W5CoRu5Pt (Imm2)

W5CoRu5Pt was derived from Nb5Ru6Pt (Immm) by replacing 16.7% of the Ru by Co in an ordered pattern, then replacing Nb by W.

The geometry is from r2SCAN (our DFT code, 500 eV cutoff) under symmetry constraints. Values from the hybrid HSE06 (our DFT code) and PBEsol (our DFT code) follow a separate relaxation.

Computing times, on virtual CPUs of a shared AMD EPYC server
Method | k-points | One run
r2SCAN (our DFT code) | 8×8×8 | 4.6 min on 1 CPU
r2SCAN (VASP) | 8×8×8 | not given
PBEsol (our DFT code) | 8×8×8 | 3 min on 1 CPU
OFR2 (VASP) | 8×8×8 | not given
r2SCAN+rVV10 (our DFT code) | 8×8×8 | 1.8 min on 2 CPUs
HSE06 (our DFT code) | 8×8×8 | 2.2 min on 16 CPUs
One run is the wall time to compute the 12-atom cell from scratch, at fixed geometry with those k-points, plus any analysis of its bands, orbitals and charges, which differs between methods.

The cell's proportions changed by 27% as it relaxed. The properties listed below are for a state with no moment on Co. HSE06 tends to make a metal's bands too wide and its moments too large, so a GGA is often nearer to measurement. The density of states is a broadened average over interpolated bands, and can be 20% or more from the value at the Fermi level itself.

The crystal is orthorhombic (Imm2). Its primitive cell in POSCAR format:
W5CoRu5Pt
1.0
-3.8904 0 0
0 7.5416 0
1.9452 -3.7708 -5.867
W Co Ru Pt
5 1 5 1
Direct
0 0.9901 0
0.6673 0.6702 0.3345
0.3327 0.3357 0.6655
0.3416 0.839 0.6832
0.6584 0.1558 0.3168
0.5 0.7475 0
0.5 0.2531 0
0.8358 0.0888 0.6716
0.1648 0.9139 0.3296
0.8352 0.5842 0.6704
0.1642 0.4172 0.3284
0 0.5046 0

At 0 K, the machine-learned potential SevenNet-l3i5 finds it unstable, with imaginary vibration in a supercell of 24 atoms (down to 37i cm⁻¹). In r2SCAN it is unstable against its elements.

Method | Formation energy (eV/atom) | Volume per atom (Å³) | Density of states within 0.4 eV of E_F (states/eV per atom)
r2SCAN | 0.045 | 14.34 | 0.80
HSE06 | 0.077 | 14.17 | 0.58
PBEsol | −0.001 | 14.17 | 0.86

It has no band gap in r2SCAN, and the states at the Fermi level are mainly Ru d and W d. It has none in HSE06 either.